Relaxed structures: LiNbO3

One point defect at a time was put into LiNbO3: Nb-on-Li antisite; Nb interstitial. The perfect cell has 40 atoms. Its lattice was held, and the atoms relaxed.

A neutral Nb-on-Li antisite in LiNbO3 (R-3), 40-atom cell, spin-polarized, relaxed in PBE (VASP):
{"group": "R3", "cell": {"a": 10.484, "c": 14.426}, "sites": [["Li", "3a", 0, 0, 0.3635], ["Li", "9b", 0.1663, 0.3345, 0.9735], ["Li", "9b", 0.1751, 0.3614, 0.6894], ["Nb", "3a", 0, 0, 0.1487], ["Nb", "3a", 0, 0, 0.6559], ["Nb", "3a", 0, 0, 0.847], ["Nb", "9b", 0.0003, 0.5019, 0.8546], ["Nb", "9b", 0.0005, 0.5, 0.1464], ["O", "9b", 0.0071, 0.6587, 0.2408], ["O", "9b", 0.0084, 0.1803, 0.5823], ["O", "9b", 0.014, 0.1607, 0.2451], ["O", "9b", 0.0193, 0.3451, 0.0916], ["O", "9b", 0.0227, 0.8493, 0.0909], ["O", "9b", 0.1586, 0.6769, 0.0935], ["O", "9b", 0.1683, 0.1499, 0.7436], ["O", "9b", 0.175, 0.0241, 0.9098]]}

A neutral Nb interstitial in LiNbO3 (R-3), 40-atom cell, spin-polarized, relaxed in PBE (VASP):
41
Lattice="5.242 -3.0265 4.8087 -5.242 -3.0265 4.8087 0 -6.0529 -4.8087" pbc="T T T"
Nb -0.171 -5.974 -2.573
O 0.763 -7.523 -1.277
O 0.871 -4.688 -1.299
O -1.652 -6.038 -1.08
Li 2.69 -7.523 -0.617
Li -2.737 -7.711 -0.368
Li 0.251 -3.063 -0.255
Nb -2.642 -4.573 0.023
Li 0.091 -6.378 0.295
O 4.349 -7.554 1.028
O 1.861 -6.105 1.113
O 1.717 -8.985 1.223
O -1.006 -4.193 1.24
O -3.511 -8.86 1.311
O -0.954 -7.696 1.335
O -3.297 -6.108 1.286
O 1.576 -3.154 1.304
O -0.743 -1.515 1.365
Nb 2.555 -4.654 2.095
Nb 0.024 -9.087 2.17
Nb 2.796 -7.659 2.239
Nb -2.691 -7.667 2.584
Nb -2.58 -4.57 2.576
Nb 0.035 -2.97 2.694
O 0.731 -10.588 3.467
O -1.605 -8.966 3.488
O 3.148 -6.024 3.539
O 0.956 -4.448 3.466
O 3.501 -3.223 3.524
O 0.957 -7.827 3.584
O -1.88 -6.072 3.563
O -1.681 -3.146 3.637
O -4.272 -4.415 3.651
Li -0.087 -5.974 4.459
Li -0.159 -8.987 5.115
Li 2.747 -4.38 5.097
Li -2.672 -4.513 5.563
O -0.956 -7.403 6.143
O 1.53 -6.328 6.081
O -0.715 -4.602 6.146
Nb -0.058 -6.085 7.513
